Relaxed structures: BiTaO4

In BiTaO4, every O atom was replaced by S or Se. Each began in the structure of BiTaO4, and the atoms and the lattice relaxed within its symmetry.

BiTaO4 (Pnna), relaxed in PBEsol (VASP):
{"group": "Pnna", "cell": {"a": 5.655, "b": 11.759, "c": 4.97}, "sites": [["Bi", "4c", 0.25, 0, 0.2254], ["O", "8e", 0.0828, 0.0979, 0.9136], ["O", "8e", 0.1451, 0.6944, 0.0073], ["Ta", "4d", 0.1323, 0.25, 0.75]]}
